Cubic V3Re2C from first principles

The starting structure is that of Mo3Re2C (P4132), with Mo replaced by V.

VASP relaxed the atoms and the lattice in PBE, with PBE PAW potentials (C, V_pv, Re), a 520 eV cutoff, Gaussian smearing of 0.1 eV and 4×4×4 k-points along the computed cell's own vectors. The spins are collinear and spin–orbit coupling is left out, so no moment has an orbital part. An atom's moment is the part within a sphere round it, so the atoms' moments needn't add up to the cell's.

Computing times, on virtual CPUs of a shared Intel Xeon server
Method | k-points | Work | Runs | Total CPU time
PBE (VASP) | 4×4×4 | 1 cell of 24 atoms, relaxed | 4 | 3.4 h
A total includes any relaxation, mostly from another method's geometry, and further runs for band edges, spin states, other properties or references, whose cells and meshes can differ.

A machine-learned potential finds that the relaxed structure, once disturbed, distorts and gains about 15 meV per atom or more. The PBE formation energy is against the pure elements, each relaxed by the same method, and has no fitted corrections. In a test on known compounds, such values lay typically 0.05 eV per atom from measured enthalpies, and over 0.18 in one case of ten. It doesn't show whether the crystal is stable against other compounds.

The crystal is cubic (P4132). Its 24-atom cell in fractional coordinates:
a, b, c = 6.74, 6.74, 6.74 Å; α, β, γ = 90°, 90°, 90°
C 0.875 0.125 0.625
C 0.625 0.875 0.125
C 0.125 0.625 0.875
C 0.375 0.375 0.375
V 0.7929 0.9571 0.375
V 0.7071 0.0429 0.875
V 0.2071 0.4571 0.125
V 0.2929 0.5429 0.625
V 0.9571 0.375 0.7929
V 0.0429 0.875 0.7071
V 0.4571 0.125 0.2071
V 0.5429 0.625 0.2929
V 0.375 0.7929 0.9571
V 0.875 0.7071 0.0429
V 0.125 0.2071 0.4571
V 0.625 0.2929 0.5429
Re 0.184 0.816 0.316
Re 0.316 0.184 0.816
Re 0.816 0.316 0.184
Re 0.684 0.684 0.684
Re 0.566 0.434 0.934
Re 0.434 0.934 0.566
Re 0.934 0.566 0.434
Re 0.066 0.066 0.066

Spin moments in μB, in the same order of atoms:
PBE: 0.00 0.00 0.00 0.00 0.00 0.00 0.00 0.00 0.00 0.00 0.00 0.00 0.00 0.00 0.00 0.00 0.00 0.00 0.00 0.00 0.00 0.00 0.00 0.00

Net spin moment of the 24-atom cell: PBE gives 0.00 μB
Formation energy: PBE gives −0.186 eV/atom
Volume: PBE gives 12.76 Å³ per atom

In PBE the state given has no atom with a moment of 0.1 μB or more, and no gap or one of under 0.1 eV. Its spins started with sizes of 2.5 μB on V. The crystal was first relaxed from a start with parallel spins, and two other patterns of signs were then tried at that geometry. Both ended with much the same moments as the first. An order that wasn't tried may lie lower. The relaxation kept the symmetry of the atoms and their starting spins. Any distortions of under 0.02 Å were then averaged out.